Computed properties of Sn3Zn2CdSe3Te3 (P31m)

Sn3Zn2CdSe3Te3 was derived from MgCdSeTe (R3m) by replacing 66.7% of the Cd by Zn in an ordered pattern, then replacing Mg by Sn.

r2SCAN: meta-GGA DFT (VASP), gave the structure
HSE06: hybrid DFT (VASP), at the r2SCAN geometry
PBEsol: plane-wave DFT (GPAW), relaxed for itself

Computing times, on virtual CPUs of a shared Intel Xeon server
Method | k-points | One run
r2SCAN (VASP) | 4×4×4 | not given
r2SCAN (GPAW) | 4×4×4 | 12 min on 6 CPUs
PBEsol (GPAW) | 4×4×4 | 4.6 min on 4 CPUs
TM (VASP) | 4×4×4 | not given
HSE06 (VASP) | 2×2×2 | not given
HSE12s (VASP) | 2×2×2 | not given
One run is the wall time to compute the 12-atom cell from scratch, at fixed geometry with those k-points, plus any analysis of its bands, orbitals and charges, which differs between methods.

An atom moved by 0.8 Å as the cell relaxed, so its bonds may not be those that it was built with. The cell's proportions changed by 42% as it relaxed. Spin-orbit coupling is left out of the properties listed below, though the crystal holds Te.

Property | Method and value
Band gap (eV) | r2SCAN gives 1.25, HSE06 gives 1.58, PBEsol gives 0.83
Formation energy (eV/atom) | r2SCAN gives −0.458, PBEsol gives −0.375
Volume per atom (Å³) | r2SCAN gives 29.93, PBEsol gives 28.73
Harmonic-mean electron mass (m_e) | r2SCAN gives 0.230
Harmonic-mean hole mass (m_e) | r2SCAN gives 0.52

In r2SCAN the gap is indirect; the valence edge is mainly Se p, Sn s and Te p; the conduction edge is mainly Sn p and Zn s.

At 0 K, the machine-learned potential PET-MAD-S 1.6 finds no imaginary vibration at the zone centre.

The crystal is trigonal, P31m (No. 157), with a = 7.560 Å, c = 7.255 Å. Its sites are Sn 3c (0, 0.6636, 0.944); Se 2b (1/3, 2/3, 0.135), 1a (0, 0, 0.117); Zn 2b (1/3, 2/3, 0.476); Cd 1a (0, 0, 0.480); Te 3c (0, 0.3495, 0.616). Zn has 1 Se at 2.47 and 3 Te at 2.66 Å; Cd has 1 Se at 2.64 and 3 Te at 2.82 Å; Sn has 3 Se at 2.83 to 2.87 and 1 Te at 3.36 Å.